Relaxed structures: CaCu6Si2

In CaCu6Si2, every Si atom was replaced by Ga or Ge. Each began in the structure of CaCu6Si2, and the atoms and the lattice relaxed within its symmetry.

CaCu6Si2 (P4/mmm), relaxed in PBEsol:
{"group": "P4/mmm", "cell": {"a": 4.011, "c": 7.728}, "sites": [["Ca", "1a", 0, 0, 0], ["Cu", "1b", 0, 0, 0.5], ["Cu", "1d", 0.5, 0.5, 0.5], ["Cu", "4i", 0, 0.5, 0.3116], ["Si", "2h", 0.5, 0.5, 0.1547]]}

CaCu6Si2 (P4/mmm), relaxed in HSE06:
{"group": "P4/mmm", "cell": {"a": 4.095, "c": 7.778}, "sites": [["Ca", "1a", 0, 0, 0], ["Cu", "1b", 0, 0, 0.5], ["Cu", "1d", 0.5, 0.5, 0.5], ["Cu", "4i", 0, 0.5, 0.3095], ["Si", "2h", 0.5, 0.5, 0.1529]]}

CaCu6Ga2 (P4/mmm), unstable to distortion according to a learned potential, relaxed in r2SCAN:
{"group": "P4/mmm", "cell": {"a": 4.101, "c": 7.929}, "sites": [["Ca", "1a", 0, 0, 0], ["Cu", "1b", 0, 0, 0.5], ["Cu", "1d", 0.5, 0.5, 0.5], ["Cu", "4i", 0, 0.5, 0.3252], ["Ga", "2h", 0.5, 0.5, 0.161]]}

CaCu6Ga2 (P4/mmm), unstable to distortion according to a learned potential, relaxed in PBEsol:
{"group": "P4/mmm", "cell": {"a": 4.072, "c": 7.907}, "sites": [["Ca", "1a", 0, 0, 0], ["Cu", "1b", 0, 0, 0.5], ["Cu", "1d", 0.5, 0.5, 0.5], ["Cu", "4i", 0, 0.5, 0.3243], ["Ga", "2h", 0.5, 0.5, 0.1597]]}

CaCu6Ga2 (P4/mmm), unstable to distortion according to a learned potential, relaxed in HSE06:
{"group": "P4/mmm", "cell": {"a": 4.23, "c": 7.797}, "sites": [["Ca", "1a", 0, 0, 0], ["Cu", "1b", 0, 0, 0.5], ["Cu", "1d", 0.5, 0.5, 0.5], ["Cu", "4i", 0, 0.5, 0.3248], ["Ga", "2h", 0.5, 0.5, 0.1628]]}

CaCu6Ge2 (P4/mmm), relaxed in PBEsol:
{"group": "P4/mmm", "cell": {"a": 4.057, "c": 7.913}, "sites": [["Ca", "1a", 0, 0, 0], ["Cu", "1b", 0, 0, 0.5], ["Cu", "1d", 0.5, 0.5, 0.5], ["Cu", "4i", 0, 0.5, 0.3208], ["Ge", "2h", 0.5, 0.5, 0.158]]}

CaCu6Ge2 (P4/mmm), relaxed in HSE06:
{"group": "P4/mmm", "cell": {"a": 4.143, "c": 7.966}, "sites": [["Ca", "1a", 0, 0, 0], ["Cu", "1b", 0, 0, 0.5], ["Cu", "1d", 0.5, 0.5, 0.5], ["Cu", "4i", 0, 0.5, 0.3191], ["Ge", "2h", 0.5, 0.5, 0.1564]]}

CaCu6Ga2 (P4/mmm), held on the lattice of CaCu6Si2, relaxed in r2SCAN:
{"group": "P4/mmm", "cell": {"a": 4.046, "c": 7.72}, "sites": [["Ca", "1a", 0, 0, 0], ["Cu", "1b", 0, 0, 0.5], ["Cu", "1d", 0.5, 0.5, 0.5], ["Cu", "4i", 0, 0.5, 0.3229], ["Ga", "2h", 0.5, 0.5, 0.1585]]}

CaCu6Ga2 (P4/mmm), held on the lattice of CaCu6Si2, relaxed in PBEsol:
{"group": "P4/mmm", "cell": {"a": 4.011, "c": 7.728}, "sites": [["Ca", "1a", 0, 0, 0], ["Cu", "1b", 0, 0, 0.5], ["Cu", "1d", 0.5, 0.5, 0.5], ["Cu", "4i", 0, 0.5, 0.3218], ["Ga", "2h", 0.5, 0.5, 0.1571]]}

CaCu6Ga2 (P4/mmm), held on the lattice of CaCu6Si2, relaxed in HSE06:
{"group": "P4/mmm", "cell": {"a": 4.093, "c": 7.786}, "sites": [["Ca", "1a", 0, 0, 0], ["Cu", "1b", 0, 0, 0.5], ["Cu", "1d", 0.5, 0.5, 0.5], ["Cu", "4i", 0, 0.5, 0.3216], ["Ga", "2h", 0.5, 0.5, 0.1586]]}
